Relaxed structures: SrVO3

In SrVO3, one V atom in 6 was replaced by Nb, Sb or Bi. All runs used one cell of 30 atoms, in which the atoms and the lattice relaxed.

SrVO3 (P21/m), spin-polarized, relaxed in r2SCAN:
{"group": "P2_1/m", "cell": {"a": 5.835, "b": 4.002, "c": 6.917, "beta": 110.5}, "sites": [["O", "2e", 0.2059, 0.25, 0.1643], ["O", "2e", 0.2083, 0.75, 0.6437], ["O", "2e", 0.4829, 0.25, 0.8825], ["Sr", "2e", 0.0151, 0.75, 0.2625], ["V", "2e", 0.4976, 0.75, 0.8397]]}

SrVO3 (P21/m), spin-polarized, relaxed in HSEsol:
{"group": "P2_1/m", "cell": {"a": 5.795, "b": 3.951, "c": 6.862, "beta": 110.63}, "sites": [["O", "2e", 0.2074, 0.75, 0.6445], ["O", "2e", 0.2087, 0.25, 0.166], ["O", "2e", 0.4816, 0.25, 0.8823], ["Sr", "2e", 0.0149, 0.75, 0.2635], ["V", "2e", 0.497, 0.75, 0.8397]]}

Nb substituting for V in SrVO3 (P21/m), 1 in 6, spin-polarized, relaxed in r2SCAN:
30
Lattice="5.8745 -4.0206 -0.0306 -3.5 0.0027 -6.5309 5.8723 8.038 -0.0344" pbc="T T T"
O -0.756 3.022 -5.785
O 5.122 3.01 -5.822
O -0.743 -1.001 -5.727
O 3.193 0.99 -5.465
V 4.955 1.003 -5.523
V -0.963 1.093 -5.459
V 4.933 4.943 -5.494
O 3.194 5.009 -5.463
O 3.166 -2.978 -5.436
Sr 7.726 3.012 -4.856
Sr 1.822 -0.981 -4.838
Sr 1.839 3.003 -4.834
O 6.191 1.011 -4.253
O 0.282 1.026 -4.204
O 6.146 5.001 -4.225
O 2.04 -1.02 -2.439
O 2.087 3.008 -2.355
O 7.973 3.042 -2.38
Sr 0.531 1.017 -1.764
Sr 6.513 1.047 -1.804
Sr 6.326 4.964 -1.755
O 5.097 -0.967 -1.284
Nb 3.277 -1.005 -1.063
O 5.061 2.955 -1.105
V 9.205 2.966 -1.089
V 3.302 3.055 -1.062
O 5.101 7.05 -1.091
O 3.044 0.973 -0.768
O 9.038 0.999 -0.806
O 9.005 5.055 -0.79

Nb substituting for V in SrVO3 (P21/m), 1 in 6, spin-polarized, relaxed in PBEsol:
30
Lattice="5.8419 -3.9853 -0.0492 -3.4603 0.002 -6.503 5.8398 7.9674 -0.0516" pbc="T T T"
O -0.725 2.997 -5.771
O 5.115 2.98 -5.826
O -0.705 -0.991 -5.708
O 3.187 0.979 -5.454
V 4.944 0.994 -5.522
V 4.923 4.909 -5.496
O 3.181 4.972 -5.457
O 3.163 -2.957 -5.42
V -0.937 1.075 -5.442
Sr 7.687 2.986 -4.863
Sr 1.82 -0.978 -4.824
Sr 1.842 2.979 -4.826
O 0.309 1.019 -4.186
O 6.175 1.002 -4.249
O 6.136 4.953 -4.221
O 2.017 -1.011 -2.445
O 2.083 2.985 -2.363
O 7.93 3.009 -2.401
Sr 0.542 1.009 -1.769
Sr 6.482 1.034 -1.82
Sr 6.302 4.922 -1.773
O 5.083 -0.961 -1.31
Nb 3.264 -0.999 -1.077
O 5.043 2.931 -1.121
V 9.154 2.941 -1.114
V 3.289 3.028 -1.069
O 5.072 6.989 -1.11
O 3.021 0.974 -0.775
O 8.981 0.992 -0.827
O 8.944 4.997 -0.818

Nb substituting for V in SrVO3 (P21/m), 1 in 6, spin-polarized, relaxed in HSEsol:
30
Lattice="5.8339 -3.9729 -0.0315 -3.4728 0.0055 -6.4981 5.8324 7.9437 -0.0409" pbc="T T T"
O 5.101 2.976 -5.773
O -0.729 -0.969 -5.698
O -0.736 2.973 -5.743
V 4.92 1.008 -5.499
V 4.901 4.89 -5.463
O 3.195 0.984 -5.435
V -0.956 1.059 -5.424
O 3.199 4.938 -5.373
O 3.183 -2.931 -5.35
Sr 1.807 -0.965 -4.825
Sr 1.826 2.967 -4.804
Sr 7.669 2.978 -4.846
O 6.142 0.975 -4.265
O 0.298 1.015 -4.209
O 6.122 4.972 -4.244
O 2.074 -0.986 -2.466
O 7.844 3.009 -2.428
O 2.089 2.963 -2.328
Sr 0.499 0.964 -1.771
Sr 6.504 1.067 -1.83
Sr 6.298 4.91 -1.787
O 5.057 -0.948 -1.276
Nb 3.256 -0.992 -1.072
O 4.982 2.91 -1.085
V 9.135 2.962 -1.103
O 5.142 6.963 -1.086
V 3.265 3.021 -1.046
O 8.935 0.942 -0.793
O 2.98 0.962 -0.755
O 8.9 5.027 -0.781

Nb substituting for V in SrVO3 (P21/m), 1 in 6, spin-polarized, relaxed in HSE06:
30
Lattice="5.8875 -4.0024 -0.0583 -3.4758 0.0049 -6.5904 5.8881 8.0056 -0.0677" pbc="T T T"
O 5.191 3.001 -5.904
O -0.684 -0.974 -5.794
O -0.7 2.993 -5.848
V 4.998 1.016 -5.619
V 4.981 4.924 -5.578
O 3.273 0.994 -5.508
V -0.93 1.068 -5.513
O 3.267 -2.954 -5.403
O 3.28 4.975 -5.433
Sr 1.861 -0.973 -4.889
Sr 1.877 2.99 -4.872
Sr 7.777 3.002 -4.935
O 6.23 0.985 -4.38
O 6.216 5.005 -4.358
O 0.34 1.028 -4.296
O 2.103 -0.993 -2.503
O 7.915 3.029 -2.496
O 2.107 2.99 -2.365
Sr 6.555 1.077 -1.918
Sr 6.352 4.951 -1.879
Sr 0.495 0.97 -1.84
O 5.082 -0.959 -1.33
O 5.009 2.937 -1.152
V 9.216 2.984 -1.161
O 5.177 7.02 -1.166
Nb 3.28 -0.998 -1.094
V 3.29 3.047 -1.076
O 8.999 0.948 -0.839
O 2.985 0.962 -0.772
O 8.955 5.078 -0.824

Sb substituting for V in SrVO3 (P21/m), 1 in 6, spin-polarized, relaxed in r2SCAN:
30
Lattice="6.0169 -3.967 -0.0462 -3.57 -0.0014 -6.4236 6.0248 7.9455 -0.0479" pbc="T T T"
O -0.618 -0.992 -5.896
O 5.271 2.952 -5.772
O -0.741 3.007 -5.727
V 5.1 5.08 -5.52
V -0.896 0.868 -5.428
V 5.077 0.992 -5.381
O 3.357 5.018 -5.436
O 3.409 -3.088 -5.28
O 3.391 1.045 -5.132
Sr 7.857 2.979 -4.853
Sr 1.885 3.001 -4.802
Sr 1.942 -1.013 -4.689
O 6.312 4.962 -4.269
O 0.331 1.004 -4.204
O 6.355 0.992 -4.186
O 2.184 3.024 -2.368
O 8.123 2.956 -2.391
O 1.695 -0.989 -2.177
Sr 6.525 4.972 -1.76
Sr 0.505 1.009 -1.656
Sr 6.601 0.975 -1.697
Sb 3.611 -0.968 -1.543
V 3.36 2.986 -1.081
O 5.103 2.987 -1.112
V 9.348 2.972 -1.132
O 5.046 6.894 -1.139
O 9.219 4.905 -0.879
O 9.089 0.992 -0.771
O 3.15 1.068 -0.816
O 5.486 -0.932 -0.67

Sb substituting for V in SrVO3 (P21/m), 1 in 6, spin-polarized, relaxed in PBEsol:
30
Lattice="5.99 -3.9353 -0.0479 -3.5529 -0.0027 -6.4056 5.9978 7.882 -0.0472" pbc="T T T"
O -0.607 -0.984 -5.873
O 5.244 2.929 -5.752
O -0.735 2.976 -5.708
V 5.068 5.037 -5.499
V -0.902 0.868 -5.408
O 3.328 4.978 -5.416
O 3.381 -3.061 -5.252
V 5.047 0.98 -5.35
O 3.362 1.03 -5.095
Sr 1.865 2.975 -4.789
Sr 7.809 2.954 -4.838
Sr 1.896 -1.005 -4.708
O 0.324 1.005 -4.181
O 6.334 0.982 -4.159
O 6.274 4.912 -4.245
O 8.1 2.933 -2.394
O 2.188 3.006 -2.377
O 1.683 -0.991 -2.229
Sr 6.51 4.932 -1.754
Sr 0.534 0.998 -1.659
Sr 6.6 0.971 -1.699
Sb 3.605 -0.961 -1.563
V 9.315 2.943 -1.124
V 3.352 2.969 -1.079
O 5.092 2.957 -1.106
O 5.041 6.843 -1.117
O 9.161 4.861 -0.868
O 9.043 0.984 -0.762
O 3.109 1.065 -0.811
O 5.499 -0.925 -0.696

Sb substituting for V in SrVO3 (P21/m), 1 in 6, spin-polarized, relaxed in HSEsol:
30
Lattice="5.9374 -3.9309 -0.0429 -3.5211 0.006 -6.377 5.9496 7.8801 -0.0607" pbc="T T T"
O -0.625 -0.985 -5.839
O 5.178 2.866 -5.727
O -0.721 3.062 -5.672
V 5.032 5.052 -5.497
V -0.874 0.861 -5.404
V 5.049 0.986 -5.376
O 3.305 4.967 -5.408
O 3.362 -3.03 -5.269
O 3.471 1.021 -4.905
Sr 1.895 2.962 -4.766
Sr 7.8 2.991 -4.842
Sr 1.908 -1.019 -4.637
O 6.244 4.911 -4.271
O 0.375 1.013 -4.217
O 6.258 0.999 -4.199
O 7.986 2.94 -2.392
O 2.115 2.993 -2.357
O 1.66 -0.967 -2.152
Sr 6.439 4.934 -1.768
Sr 0.485 1.021 -1.657
Sr 6.497 0.974 -1.746
Sb 3.559 -0.957 -1.523
V 9.215 2.947 -1.139
V 3.309 2.954 -1.086
O 5.038 2.957 -1.088
O 4.978 6.835 -1.114
O 9.091 4.874 -0.885
O 3.107 1.042 -0.83
O 8.934 0.985 -0.811
O 5.418 -0.86 -0.63

Sb substituting for V in SrVO3 (P21/m), 1 in 6, spin-polarized, relaxed in HSE06:
30
Lattice="5.9976 -3.9717 -0.0521 -3.5482 0.0049 -6.4437 6.0094 7.9611 -0.0677" pbc="T T T"
O -0.624 -0.996 -5.911
O 5.245 2.885 -5.801
O -0.717 3.104 -5.738
V 5.09 5.108 -5.564
V -0.872 0.86 -5.462
V 5.114 0.994 -5.45
O 3.358 5.023 -5.456
O 3.42 -3.072 -5.309
O 3.531 1.032 -4.97
Sr 7.887 3.022 -4.89
Sr 1.934 2.992 -4.811
Sr 1.95 -1.03 -4.702
O 0.387 1.02 -4.277
O 6.327 1.006 -4.264
O 6.311 4.966 -4.337
O 2.147 3.022 -2.382
O 8.064 2.971 -2.418
O 1.678 -0.978 -2.187
Sr 6.56 0.977 -1.78
Sr 6.497 4.993 -1.807
Sr 0.495 1.027 -1.689
Sb 3.584 -0.968 -1.526
V 9.302 2.978 -1.159
V 3.342 2.985 -1.097
O 5.076 2.99 -1.114
O 5.01 6.908 -1.146
O 9.168 4.92 -0.896
O 9.018 0.995 -0.829
O 3.129 1.057 -0.832
O 5.473 -0.877 -0.652

Bi substituting for V in SrVO3 (P21/m), 1 in 6, spin-polarized, relaxed in r2SCAN:
30
Lattice="6.0585 -3.979 0.014 -3.664 -0.0063 -6.4677 6.0672 7.9705 0.021" pbc="T T T"
O -0.701 -0.988 -5.853
O 5.177 2.934 -5.705
O -0.806 3.029 -5.723
V 5.03 5.094 -5.45
V -0.993 0.889 -5.415
O 3.281 5.044 -5.404
V 5.046 0.985 -5.301
O 3.359 -3.079 -5.181
O 3.368 0.996 -5.006
Sr 1.783 -1.026 -4.794
Sr 1.864 3.002 -4.792
Sr 7.839 2.993 -4.764
O 0.252 1.049 -4.205
O 6.244 4.934 -4.209
O 6.328 0.986 -4.104
O 1.632 -1.034 -2.354
O 2.296 3.07 -2.375
O 8.215 2.964 -2.297
Sr 0.58 0.982 -1.667
Sr 6.546 4.995 -1.69
Bi 3.642 -0.976 -1.591
Sr 6.733 0.99 -1.636
V 3.4 3.002 -1.031
O 5.144 2.963 -1.032
V 9.412 2.981 -1.004
O 5.079 6.943 -1.009
O 3.089 1.107 -0.771
O 9.232 4.9 -0.756
O 5.68 -0.944 -0.719
O 9.172 0.993 -0.652

Bi substituting for V in SrVO3 (P21/m), 1 in 6, spin-polarized, relaxed in PBEsol:
30
Lattice="6.0271 -3.9448 0.002 -3.6326 -0.0069 -6.4468 6.0349 7.9008 0.0106" pbc="T T T"
O -0.689 -0.98 -5.827
O 5.166 2.91 -5.701
O -0.788 2.995 -5.707
V -0.985 0.886 -5.397
O 3.265 4.995 -5.389
V 5.009 5.051 -5.442
V 5.025 0.973 -5.288
O 3.342 -3.047 -5.161
O 3.347 0.986 -4.991
Sr 1.766 -1.016 -4.805
Sr 1.849 2.974 -4.784
Sr 7.801 2.965 -4.767
O 0.26 1.045 -4.186
O 6.218 4.881 -4.199
O 6.316 0.978 -4.096
O 1.621 -1.031 -2.392
O 2.286 3.041 -2.384
O 8.185 2.941 -2.316
Sr 0.597 0.973 -1.678
Sr 6.716 0.981 -1.654
Sr 6.529 4.95 -1.7
Bi 3.633 -0.964 -1.613
O 5.128 2.934 -1.039
V 3.387 2.982 -1.037
V 9.371 2.951 -1.016
O 5.069 6.885 -1.009
O 3.057 1.098 -0.768
O 9.171 4.856 -0.761
O 5.669 -0.939 -0.741
O 9.117 0.984 -0.664

Bi substituting for V in SrVO3 (P21/m), 1 in 6, spin-polarized, relaxed in HSEsol:
30
Lattice="5.9797 -3.9391 0.0147 -3.6116 0.0022 -6.4228 5.9958 7.9019 0.0018" pbc="T T T"
O -0.698 -0.969 -5.798
O 5.018 2.821 -5.673
O -0.788 3.058 -5.687
V -0.956 0.919 -5.405
O 3.23 5.016 -5.365
V 4.959 5.095 -5.423
V 5.023 0.961 -5.293
O 3.333 -3.006 -5.158
Sr 1.946 2.948 -4.773
Sr 7.802 3.022 -4.755
Sr 1.755 -1.022 -4.746
O 3.477 0.922 -4.723
O 6.266 0.991 -4.153
O 0.324 1.069 -4.242
O 6.175 4.875 -4.218
O 2.22 3.028 -2.38
O 1.587 -1.004 -2.325
O 8.081 2.956 -2.305
Sr 0.577 1.024 -1.691
Sr 6.645 0.983 -1.72
Sr 6.457 4.961 -1.697
Bi 3.575 -0.972 -1.561
V 3.362 2.973 -1.053
O 5.089 2.93 -1.027
V 9.264 2.948 -1.003
O 4.992 6.892 -0.973
O 3.046 1.078 -0.804
O 9.073 4.861 -0.754
O 5.606 -0.862 -0.685
O 9.019 0.98 -0.704

Bi substituting for V in SrVO3 (P21/m), 1 in 6, spin-polarized, relaxed in HSE06:
30
Lattice="6.0414 -3.9802 0.0008 -3.6339 0.0021 -6.4949 6.0569 7.9833 -0.0117" pbc="T T T"
O -0.689 -0.972 -5.865
O 5.062 2.825 -5.759
O -0.781 3.086 -5.768
V -0.945 0.949 -5.47
V 5.019 5.173 -5.494
V 5.094 0.964 -5.379
O 3.286 5.085 -5.41
O 3.407 -3.038 -5.189
Sr 1.802 -1.031 -4.823
O 3.548 0.91 -4.787
Sr 2.022 2.977 -4.83
Sr 7.902 3.06 -4.815
O 0.357 1.087 -4.32
O 6.245 4.924 -4.296
O 6.347 0.995 -4.24
O 1.601 -1.016 -2.374
O 2.259 3.058 -2.418
O 8.16 2.983 -2.338
Sr 6.717 0.977 -1.775
Sr 0.592 1.038 -1.75
Sr 6.513 5.025 -1.746
Bi 3.591 -0.985 -1.555
V 3.4 3.004 -1.071
O 5.131 2.96 -1.061
V 9.343 2.976 -1.023
O 5.016 6.968 -0.993
O 3.061 1.093 -0.816
O 9.135 4.906 -0.763
O 5.664 -0.884 -0.724
O 9.106 0.983 -0.732
